Computed properties of Ga3Al3P4As2 (Pmm2)

The starting structure is that of GaAlP2 (P-4m2), with 1/3 of the P replaced by As in one ordered arrangement.

Method
We optimised the atoms and lattice with plane-wave PBE in VASP, keeping the symmetry. We then ran G0W0@PBE (VASP) on the result. For comparison we relaxed it with the machine-learned potential SevenNet-l3i5.

Computing times, on virtual CPUs of a shared server
Method | k-points | One run
PBE (VASP) | 6×6×2 | not given
r2SCAN (GPAW) | 6×6×2 | 2.8 min on 2 CPUs
HSE06@PBE (GPAW) | 3×3×1 | 29 s on 2 CPUs
G0W0@PBE (VASP) | 3×3×1 | not given
SevenNet-l3i5 | n/a | under 1 s on 1 CPU
One run is the wall time to compute the 12-atom cell from scratch, at fixed geometry with those k-points, plus any analysis of its bands, orbitals and charges, which differs between methods.

The G0W0@PBE k-mesh misses a band edge, which was reached by a step of 0.47 eV along the PBE bands. The formation energy's elemental references include orthorhombic P.

Structure
The crystal is orthorhombic, Pmm2 (No. 25), with a = 3.951 Å, b = 3.951 Å, c = 16.718 Å. Its sites are Al 1d (1/2, 1/2, 0.1603), 1d (1/2, 1/2, 0.4980), 1d (1/2, 1/2, 0.8354); P 1b (0, 1/2, 0.0795), 1b (0, 1/2, 0.4172), 1b (0, 1/2, 0.7548), 1c (1/2, 0, 0.9160); Ga 1a (0, 0, 0.9976), 1a (0, 0, 0.3354), 1a (0, 0, 0.6731); As 1c (1/2, 0, 0.2474), 1c (1/2, 0, 0.5852).

Stability
At 0 K, SevenNet-l3i5 finds no imaginary vibration in a supercell of 48 atoms.

Properties
Property | Method and value
Band gap (eV) | PBE gives 1.36, G0W0@PBE gives 1.98
Formation energy (eV/atom) | PBE gives −0.478, SevenNet-l3i5 gives −0.497
Volume per atom (Å³) | PBE gives 21.75, SevenNet-l3i5 gives 21.66
Bulk modulus (GPa) | SevenNet-l3i5 gives 75
Harmonic-mean hole mass (m_e) | PBE gives 0.23

In PBE the gap is indirect; the valence edge is mainly As p and P p.